Relaxed structures from a DFT study of interstitial W in SnO (P4/nmm)

They can include metastable forms and reference structures, such as a clean host or a free molecule. Learned potentials proposed many of the starting structures, and made any amorphous part.

A periodic cell (O24Sn24W), relaxed in DD-RSH-CAM:
49
Lattice="7.5891 -3.7946 4.7668 3.7946 7.5891 -4.7668 -3.7946 7.5891 4.7668" pbc="T T T"
Sn 2.824 2.81 -1.158
Sn 2.834 6.687 -1.209
Sn 6.679 6.677 -1.14
Sn 2.732 10.501 -1.094
O 4.723 2.791 -0.13
O 2.785 4.72 -0.146
O 6.679 4.7 -0.112
O 4.696 6.668 -0.132
O 2.821 8.581 -0.08
O 2.823 0.932 0.01
O 0.937 2.823 -0.026
O 1.026 6.707 0.047
O 0.986 14.183 0.057
O 1.026 10.486 0.394
Sn 0.951 4.748 1.032
Sn 4.729 4.738 1.014
Sn 8.634 4.761 1.016
Sn 4.778 8.628 0.995
Sn 0.905 0.956 1.085
Sn 4.734 0.973 1.096
Sn 8.369 1.154 1.339
Sn 1.202 8.408 1.329
Sn 1.156 12.504 1.383
Sn 6.705 6.706 2.356
Sn 6.705 -0.953 3.514
Sn 2.844 2.901 3.484
Sn 2.885 10.42 3.576
Sn 6.722 3.06 3.662
Sn -0.92 6.632 3.651
Sn 2.97 6.641 3.747
Sn 6.682 10.248 3.706
O 6.715 -2.905 4.596
O 4.884 -0.904 4.607
O 6.752 1.036 4.577
O 2.884 1.071 4.604
O 0.919 2.937 4.601
O 4.784 2.956 4.614
O 4.754 10.379 4.74
O 2.861 4.707 4.77
O -0.931 4.8 4.835
O 1 6.643 4.778
W 6.655 6.646 4.798
O 2.869 8.559 4.801
O 6.702 4.721 5.207
O 4.717 6.599 5.156
O 6.65 8.566 5.24
Sn 4.867 1.018 5.741
Sn 0.984 4.724 5.861
Sn 4.585 4.523 6.06

A periodic cell (O24Sn24W, charge +4), relaxed in DD-RSH-CAM:
49
Lattice="7.5891 -3.7946 4.7668 3.7946 7.5891 -4.7668 -3.7946 7.5891 4.7668" pbc="T T T"
Sn 2.893 10.45 -1.174
Sn 6.621 6.625 -1.105
Sn 2.91 6.599 -1.001
O 0.996 10.432 -0.176
O 8.498 6.621 0.007
O 2.872 8.542 -0.019
O 6.625 4.692 0.069
O 1.003 6.574 0.056
O 4.791 6.683 0.14
O 0.904 14.201 0.106
W 2.84 2.835 0.151
O 3.047 4.672 0.24
O 2.665 0.987 0.375
O 4.67 2.642 0.385
O 1.005 3.017 0.43
Sn 0.98 8.539 0.981
Sn 0.949 12.271 1.017
Sn 8.568 4.744 1.147
Sn 4.763 8.626 1.146
Sn 0.709 0.688 1.411
Sn 5.069 0.74 1.389
Sn 0.628 4.963 1.413
Sn 5.002 4.987 1.382
Sn -0.968 10.345 2.252
Sn 6.703 6.65 3.501
Sn 6.675 2.784 3.596
Sn 2.792 2.859 3.623
Sn 2.821 6.683 3.596
Sn 6.708 10.496 3.555
Sn 2.919 10.441 3.686
Sn 6.619 -0.933 3.776
Sn -0.962 6.677 3.792
O 6.686 8.559 4.523
O 6.703 4.66 4.581
O 4.765 6.627 4.559
O 2.817 0.975 4.712
O 4.699 2.875 4.666
O 2.822 4.796 4.715
O 4.82 10.46 4.703
O 6.695 -2.803 4.832
O 0.958 2.894 4.781
O -0.947 4.769 4.795
O 0.94 6.702 4.837
O 2.937 8.528 4.848
O 6.574 0.992 4.884
Sn 4.741 4.734 5.67
Sn 4.881 8.547 5.714
Sn 4.635 0.993 5.888
Sn 0.964 4.743 5.909

A periodic cell (O24Sn24W, charge +2), relaxed in DD-RSH-CAM:
49
Lattice="7.5891 -3.7946 4.7668 3.7946 7.5891 -4.7668 -3.7946 7.5891 4.7668" pbc="T T T"
Sn 6.6 6.612 -1.154
Sn 2.888 6.619 -1.1
Sn 2.744 10.446 -1.14
Sn 2.899 2.899 -0.841
O 6.509 8.573 -0.108
O 6.589 4.756 0.003
O 10.39 4.768 0.025
O 0.973 6.665 -0.013
O 2.871 8.564 0.012
O 0.892 10.378 -0.002
O 2.704 12.322 -0.009
O 2.897 0.917 0.086
O 0.962 2.845 0.088
O 4.72 6.633 0.076
O 4.776 2.856 0.214
O 2.898 4.745 0.176
Sn 4.797 0.826 1.15
Sn 8.521 4.775 1.104
Sn 4.762 8.572 1.132
Sn 0.858 12.334 1.122
Sn 0.886 0.905 1.16
Sn 0.852 4.769 1.158
Sn 4.794 4.816 1.21
Sn 1.166 8.432 1.223
Sn 2.48 2.608 3.299
Sn 2.579 6.784 3.335
Sn 6.854 2.702 3.371
Sn 6.812 6.742 3.457
Sn 6.651 -0.977 3.631
Sn 6.608 10.501 3.581
Sn -1.02 6.585 3.699
Sn 2.806 10.435 3.678
O 4.652 2.762 4.119
O 6.394 4.598 4.154
W 4.326 4.696 4.219
O 6.682 8.624 4.634
O 4.693 -0.888 4.72
O 6.669 0.972 4.677
O 0.877 2.926 4.707
O 0.95 6.485 4.675
O 2.881 8.423 4.66
O 4.682 10.447 4.711
O 5.133 6.552 4.799
O -2.878 6.699 4.77
O 2.963 4.592 5.326
Sn 4.694 1.076 5.673
Sn 4.793 8.504 5.774
Sn 0.845 4.697 5.927
Sn 5.945 5.071 6.396

A periodic cell (O24Sn24W, charge -2, net moment 2 μB), relaxed in DD-RSH-CAM:
49
Lattice="7.5891 -3.7946 4.7668 3.7946 7.5891 -4.7668 -3.7946 7.5891 4.7668" pbc="T T T"
Sn 6.613 6.528 -1.109
Sn 2.911 10.436 -1.118
Sn 2.834 6.453 -1.015
O 4.527 3.077 -0.788
O 1.08 10.434 -0.064
O 8.641 2.906 -0.002
O 8.573 6.585 0.006
O 0.842 6.741 0.011
O 2.926 8.474 -0.034
O 6.623 8.453 -0.032
O 4.801 10.408 0.042
O 0.855 14.151 0.01
O 6.653 4.623 0.139
O 4.753 6.494 0.06
O 2.589 4.819 0.297
O 2.638 0.744 0.519
W 3.098 2.792 0.59
O 1.047 2.792 0.74
Sn 4.739 8.46 1.114
Sn 0.968 8.588 1.1
Sn 0.944 12.296 1.117
Sn 8.605 4.718 1.151
Sn 0.752 0.754 1.401
Sn 0.804 4.88 1.367
Sn 5.022 0.906 1.452
Sn 4.926 4.778 1.456
Sn -0.927 10.352 2.669
Sn 2.808 2.777 3.603
Sn 6.667 2.857 3.621
Sn 6.58 6.656 3.559
Sn 2.782 6.785 3.584
Sn 6.659 10.425 3.613
Sn 2.806 10.515 3.573
Sn 6.765 -0.927 3.699
Sn -0.971 6.824 3.808
O 2.827 4.723 4.563
O 4.675 2.784 4.669
O 6.548 4.769 4.678
O 4.639 6.719 4.714
O 6.612 8.546 4.71
O 6.696 -2.857 4.816
O 6.679 0.947 4.835
O -0.833 4.813 4.765
O 1.032 6.762 4.836
O 2.814 8.758 4.759
Sn 4.662 4.737 5.771
Sn 1.006 4.801 5.848
Sn 4.719 0.907 5.889
Sn 4.781 8.61 5.876

A periodic cell (O24Sn24W, charge -4), relaxed in DD-RSH-CAM:
49
Lattice="7.5891 -3.7946 4.7668 3.7946 7.5891 -4.7668 -3.7946 7.5891 4.7668" pbc="T T T"
Sn 2.855 6.281 -1.315
Sn 2.888 10.605 -1.22
Sn 6.562 6.587 -1.059
O 2.667 4.262 -0.846
O 2.913 8.742 -0.207
O 4.638 2.537 -0.109
O 1.06 10.572 -0.098
O 0.778 14.184 -0.061
O 10.278 4.718 -0.043
O 4.489 6.531 0.035
O 1.2 6.614 -0.012
O 6.468 8.513 0.023
O 8.458 2.918 0.125
O 6.703 4.831 0.068
O 0.831 2.604 0.394
O 2.788 0.573 0.552
W 2.768 3.16 0.946
Sn 1.187 8.603 1.002
Sn 4.614 8.592 1.061
Sn 0.954 12.357 1.1
Sn 8.528 4.829 1.15
Sn 0.856 0.797 1.408
Sn 4.627 1.023 1.448
Sn 0.992 5.164 1.601
Sn 4.518 5.075 1.689
Sn -0.629 10.135 2.92
Sn 2.76 2.79 3.592
Sn 6.591 6.581 3.566
Sn 2.86 6.66 3.601
Sn 6.769 2.788 3.655
Sn -0.951 6.789 3.7
Sn 6.543 10.426 3.657
Sn 2.829 10.503 3.713
Sn 6.83 -0.918 3.83
O 3.167 8.508 4.433
O 4.699 2.765 4.636
O 2.867 4.692 4.709
O 1.114 6.697 4.738
O 4.78 -0.792 4.788
O 0.948 2.966 4.818
O 6.792 4.655 4.794
O -0.909 4.918 4.811
O 4.806 6.503 4.824
O 6.518 8.532 4.754
O 6.756 1.057 4.944
Sn 4.713 8.514 5.849
Sn 4.793 1.004 5.92
Sn 4.728 4.654 5.875
Sn 1.001 4.882 5.871

A periodic cell (O24Sn24W, charge -3, net moment 1 μB), relaxed in DD-RSH-CAM:
49
Lattice="7.5891 -3.7946 4.7668 3.7946 7.5891 -4.7668 -3.7946 7.5891 4.7668" pbc="T T T"
Sn 6.595 6.516 -1.134
Sn 2.896 10.424 -1.095
Sn 2.815 6.465 -1.036
O 4.533 3.081 -0.815
O 2.973 8.44 -0.074
O 4.758 6.475 0.021
O 8.569 6.587 -0.021
O 0.829 6.76 0.046
O 6.607 8.435 -0.019
O 1.117 10.407 0.003
O 0.856 14.152 0.018
O 6.645 4.62 0.123
O 4.787 10.402 0.067
O 2.617 4.86 0.322
O 2.654 0.737 0.514
W 3.099 2.795 0.555
O 1.074 2.807 0.738
Sn 8.597 4.722 1.12
Sn 4.73 8.428 1.107
Sn 0.999 8.592 1.227
Sn 0.906 12.274 1.156
Sn 0.766 0.757 1.386
Sn 5.043 0.932 1.442
Sn 0.82 4.885 1.388
Sn 4.899 4.8 1.457
Sn -0.945 10.334 2.638
Sn 2.806 10.528 3.523
Sn 2.8 2.765 3.629
Sn 6.668 2.862 3.642
Sn 6.523 6.609 3.559
Sn 2.794 6.814 3.565
Sn 6.675 10.421 3.602
Sn 6.751 -0.908 3.685
Sn -0.974 6.818 3.801
O 2.831 4.7 4.583
O 4.668 2.735 4.695
O 6.479 4.743 4.666
O 4.641 6.738 4.733
O 6.615 8.556 4.691
O 2.805 8.789 4.737
O 4.869 10.538 4.713
O 6.715 -2.822 4.802
O -0.815 4.824 4.753
O 1.053 6.774 4.828
O 6.69 0.927 4.863
Sn 4.646 4.714 5.788
Sn 0.999 4.815 5.849
Sn 4.712 0.887 5.894
Sn 4.806 8.645 5.894

A periodic cell (O24Sn24W, charge -1, net moment 1 μB), relaxed in DD-RSH-CAM:
49
Lattice="7.5891 -3.7946 4.7668 3.7946 7.5891 -4.7668 -3.7946 7.5891 4.7668" pbc="T T T"
Sn 2.827 6.678 -1.216
Sn 2.833 2.807 -1.147
Sn 6.676 6.683 -1.122
Sn 2.702 10.503 -1.099
O 4.736 2.78 -0.133
O 2.789 4.703 -0.143
O 6.675 4.7 -0.113
O 4.678 6.668 -0.13
O 2.801 8.576 -0.119
O 2.833 0.936 0.016
O 0.934 2.819 -0.028
O 1.043 6.685 0.046
O 0.993 14.199 0.033
O 1.069 10.495 0.434
Sn 0.956 4.748 1.037
Sn 4.745 4.743 1.036
Sn 8.626 4.76 1.039
Sn 4.757 8.625 1.006
Sn 0.902 0.949 1.078
Sn 4.754 0.973 1.093
Sn 8.391 1.132 1.336
Sn 1.192 8.415 1.319
Sn 1.139 12.501 1.367
Sn 6.706 6.72 2.316
Sn 6.699 -0.95 3.515
Sn 2.832 2.904 3.483
Sn -0.916 6.64 3.638
Sn 2.891 10.419 3.571
Sn 6.723 3.074 3.666
Sn 6.671 10.232 3.703
Sn 2.999 6.634 3.751
O 6.71 -2.907 4.596
O 4.894 -0.893 4.617
O 6.755 1.041 4.586
O 2.866 1.095 4.617
O 0.892 2.945 4.592
O 4.775 2.956 4.592
O 4.742 10.38 4.738
O 2.847 4.688 4.774
O -0.93 4.82 4.817
O 1.013 6.645 4.777
W 6.665 6.643 4.762
O 2.878 8.552 4.787
O 6.717 4.671 5.232
O 4.686 6.58 5.195
O 6.659 8.611 5.264
Sn 4.864 1.032 5.76
Sn 0.975 4.723 5.857
Sn 4.605 4.531 6.056

A periodic cell (O24Sn24W, charge +3, net moment 1 μB), relaxed in DD-RSH-CAM:
49
Lattice="7.5891 -3.7946 4.7668 3.7946 7.5891 -4.7668 -3.7946 7.5891 4.7668" pbc="T T T"
Sn 2.888 10.45 -1.158
Sn 6.645 6.627 -1.109
Sn 2.9 6.597 -0.998
O 0.994 10.431 -0.163
O 8.531 6.644 0.018
O 2.875 8.543 -0.009
O 6.659 4.726 0.058
O 0.994 6.578 0.055
O 4.783 6.643 0.124
O 0.904 14.233 0.091
W 2.841 2.837 0.186
O 4.807 2.711 0.315
O 2.958 4.677 0.314
O 2.712 0.997 0.408
O 0.873 2.952 0.41
Sn 0.969 8.535 0.993
Sn 0.935 12.294 1.009
Sn 8.567 4.741 1.136
Sn 4.763 8.601 1.146
Sn 0.694 0.75 1.388
Sn 5.06 0.783 1.375
Sn 0.652 4.917 1.394
Sn 5.009 4.932 1.367
Sn -0.966 10.361 2.313
Sn 6.706 6.643 3.498
Sn 6.695 2.786 3.59
Sn 2.793 2.86 3.625
Sn 2.823 6.674 3.593
Sn 6.679 10.497 3.552
Sn 2.825 10.423 3.725
Sn 6.693 -0.923 3.783
Sn -0.961 6.682 3.781
O 6.689 8.562 4.52
O 4.695 2.873 4.649
O 6.7 4.656 4.58
O 4.782 6.614 4.553
O 2.818 0.97 4.708
O 2.827 4.791 4.71
O 4.796 10.443 4.722
O 6.659 -2.832 4.807
O 0.962 2.89 4.789
O -0.954 4.773 4.791
O 0.945 6.707 4.831
O 2.945 8.491 4.846
O 6.58 1.02 4.87
Sn 4.759 4.736 5.669
Sn 4.883 8.541 5.714
Sn 4.651 0.988 5.877
Sn 0.967 4.756 5.917

A periodic cell (O24Sn24W, net moment 2 μB), relaxed in DD-RSH-CAM:
49
Lattice="7.5891 -3.7946 4.7668 3.7946 7.5891 -4.7668 -3.7946 7.5891 4.7668" pbc="T T T"
Sn 2.818 2.793 -1.18
Sn 2.818 6.686 -1.215
Sn 6.683 6.693 -1.199
Sn 2.748 10.496 -1.04
O 4.751 2.79 -0.191
O 2.794 4.71 -0.186
O 6.675 4.714 -0.18
O 4.693 6.655 -0.187
O 2.845 0.95 0.012
O 0.944 2.811 -0.029
O 8.527 2.85 0.048
O 1.05 6.688 0.045
O 2.861 8.56 -0.034
O 1.069 10.476 0.422
Sn 0.973 4.743 1.038
Sn 4.74 4.726 0.975
Sn 8.575 4.799 0.985
Sn 4.789 8.577 0.963
Sn 0.93 0.97 1.107
Sn 4.76 0.993 1.079
Sn 8.381 1.121 1.34
Sn 1.173 8.396 1.332
Sn 1.133 12.506 1.344
Sn 6.69 6.698 2.296
Sn 6.701 -0.937 3.529
Sn 2.84 2.906 3.498
Sn -0.91 6.645 3.649
Sn 2.91 10.408 3.562
Sn 6.721 3.033 3.672
Sn 2.969 6.623 3.763
Sn 6.666 10.295 3.753
O 4.864 -0.879 4.585
O 6.755 1.028 4.606
O 2.869 1.069 4.582
O 4.765 2.938 4.587
O 6.656 -2.881 4.69
O 0.903 2.891 4.702
O 2.831 4.682 4.788
O -0.919 4.818 4.829
O -2.806 6.633 4.808
W 6.659 6.634 4.808
O 1.015 6.659 4.794
O 2.895 8.563 4.776
O 6.711 4.657 5.211
O 4.676 6.576 5.191
O 6.641 8.616 5.232
Sn 4.851 1.033 5.749
Sn 0.982 4.744 5.895
Sn 4.6 4.526 6.049
